Relaxed structures: PtTe2

In PtTe2, one Te atom in 18 was replaced by As, I or Bi. All runs used one cell of 27 atoms, in which the atoms and the lattice relaxed.

PtTe2 (P-3m1), relaxed in r2SCAN+D3(BJ):
{"group": "P-3m1", "cell": {"a": 4.038, "c": 5.289}, "sites": [["Pt", "1a", 0, 0, 0], ["Te", "2d", "1/3", "2/3", 0.7428]]}

PtTe2 (P-3m1), relaxed in PBE+D3(BJ):
{"group": "P-3m1", "cell": {"a": 4.054, "c": 5.097}, "sites": [["Pt", "1a", 0, 0, 0], ["Te", "2d", "1/3", "2/3", 0.7335]]}

As substituting for Te in PtTe2 (P-3m1), 1 in 18, relaxed in r2SCAN+D3(BJ):
{"group": "R3m", "cell": {"a": 12.075, "c": 15.727}, "sites": [["As", "3a", 0, 0, 0.0367], ["Pt", "9b", 0.2187, 0.1094, 0.1113], ["Pt", "9b", 0.2219, 0.4437, 0.11], ["Pt", "9b", 0.2221, 0.1111, 0.777], ["Te", "3a", 0, 0, 0.3569], ["Te", "3a", 0, 0, 0.6909], ["Te", "9b", 0.1096, 0.2192, 0.8657], ["Te", "9b", 0.1102, 0.2205, 0.1962], ["Te", "9b", 0.1111, 0.5555, 0.1964], ["Te", "18c", 0.0027, 0.3351, 0.691]]}

I substituting for Te in PtTe2 (P-3m1), 1 in 18, relaxed in r2SCAN+D3(BJ):
{"group": "R3m", "cell": {"a": 12.117, "c": 16.075}, "sites": [["I", "3a", 0, 0, 0.014], ["Pt", "9b", 0.2202, 0.4404, 0.779], ["Pt", "9b", 0.2217, 0.1108, 0.7784], ["Pt", "9b", 0.2218, 0.1109, 0.4447], ["Te", "3a", 0, 0, 0.3589], ["Te", "3a", 0, 0, 0.6915], ["Te", "9b", 0.1106, 0.2213, 0.5299], ["Te", "9b", 0.1107, 0.5553, 0.5286], ["Te", "9b", 0.1109, 0.2218, 0.1964], ["Te", "18c", 0.0001, 0.3332, 0.6941]]}

I substituting for Te in PtTe2 (P-3m1), 1 in 18, relaxed in PBE+D3(BJ):
{"group": "R3m", "cell": {"a": 12.175, "c": 15.428}, "sites": [["I", "3a", 0, 0, 0.0142], ["Pt", "9b", 0.2206, 0.4412, 0.7789], ["Pt", "9b", 0.2218, 0.1109, 0.4447], ["Pt", "9b", 0.2219, 0.111, 0.7781], ["Te", "3a", 0, 0, 0.3556], ["Te", "3a", 0, 0, 0.6884], ["Te", "9b", 0.1102, 0.5551, 0.5315], ["Te", "9b", 0.1108, 0.2215, 0.5331], ["Te", "9b", 0.111, 0.2221, 0.1999], ["Te", "18c", 0, 0.3333, 0.3571]]}

Bi substituting for Te in PtTe2 (P-3m1), 1 in 18, relaxed in r2SCAN+D3(BJ):
{"group": "R3m", "cell": {"a": 12.138, "c": 15.851}, "sites": [["Bi", "3a", 0, 0, 0.0199], ["Pt", "9b", 0.2203, 0.4407, 0.7782], ["Pt", "9b", 0.2218, 0.1109, 0.7791], ["Pt", "9b", 0.222, 0.4441, 0.1101], ["Te", "3a", 0, 0, 0.3579], ["Te", "3a", 0, 0, 0.6934], ["Te", "9b", 0.1087, 0.2174, 0.8675], ["Te", "9b", 0.1095, 0.2191, 0.1932], ["Te", "9b", 0.1106, 0.2212, 0.5296], ["Te", "18c", 0.0005, 0.3324, 0.6926]]}

Bi substituting for Te in PtTe2 (P-3m1), 1 in 18, relaxed in PBE+D3(BJ):
{"group": "R3m", "cell": {"a": 12.172, "c": 15.321}, "sites": [["Bi", "3a", 0, 0, 0.3524], ["Pt", "9b", 0.2202, 0.4404, 0.1128], ["Pt", "9b", 0.222, 0.4441, 0.4437], ["Pt", "9b", 0.2221, 0.111, 0.1111], ["Te", "3a", 0, 0, 0.0221], ["Te", "3a", 0, 0, 0.6883], ["Te", "9b", 0.1086, 0.2173, 0.2025], ["Te", "9b", 0.1099, 0.2199, 0.5312], ["Te", "9b", 0.1108, 0.2216, 0.866], ["Te", "18c", 0.001, 0.3334, 0.0226]]}
